Ge3Hf3N8 (P-6)

This crystal was modelled from Ge3Si3N8 (P-6; itself made from Si3N4 by substitution) by replacing Si by Hf.

Method
The geometry is from PBE (our DFT code, 420 eV cutoff) under symmetry constraints. Single-point runs followed with the hybrid HSE06@PBE (GPAW) and r2SCAN (our DFT code). Values from the machine-learned potential SevenNet-0 follow a separate relaxation.

Computing times, on virtual CPUs of a shared Intel Xeon (Granite Rapids) server
Method | k-points | One run
PBE (our DFT code) | 4×4×8 | 2.2 min on 1 CPU
r2SCAN (our DFT code) | 4×4×8 | 1.8 min on 1 CPU
HSE06@PBE (GPAW) | 2×2×5 | not given
SevenNet-0 | n/a | under 1 s on 1 CPU
One run is the wall time to compute the 14-atom cell from scratch, at fixed geometry with those k-points, plus any analysis of its bands, orbitals and charges, which differs between methods.

Properties
Band gap (eV): PBE gives 1.50, HSE06@PBE gives 2.73, r2SCAN gives 1.90
Formation energy (eV/atom): PBE gives −0.648, SevenNet-0 gives −0.771
Volume per atom (Å³): PBE gives 15.00, SevenNet-0 gives 14.90
Mean static permittivity: PBE gives 10.8
Bulk modulus (GPa): PBE gives 139, SevenNet-0 gives 141
Harmonic-mean electron mass (m_e): PBE gives 0.329, r2SCAN gives 0.327
Harmonic-mean hole mass (m_e): PBE gives 1.35, r2SCAN gives 1.36

In PBE the gap is direct; the valence edge is mainly N p. In VASP, PBE gives a formation energy of −0.708 eV/atom.

Stability
At 0 K, PBE finds no imaginary vibration at the zone centre.

Structure
The crystal is hexagonal (P-6). Its primitive cell in POSCAR format:
Ge3Hf3N8
1.0
8.5952 0 0
-4.2976 7.4437 0
0 0 3.282
N Hf Ge
8 3 3
Direct
0.3333 0.6667 0.5
0.6667 0.3333 0
0.9949 0.6854 0.5
0.3093 0.9606 0
0.6512 0.6907 0
0.3146 0.3095 0.5
0.0394 0.3488 0
0.6905 0.0051 0.5
0.3974 0.2346 0
0.8372 0.6026 0
0.7654 0.1628 0
0.2442 0.8247 0.5
0.1753 0.4195 0.5
0.5805 0.7558 0.5

Hf has 4 N at 2.02 to 2.08 Å; Ge has 4 N at 1.86 to 1.93 Å.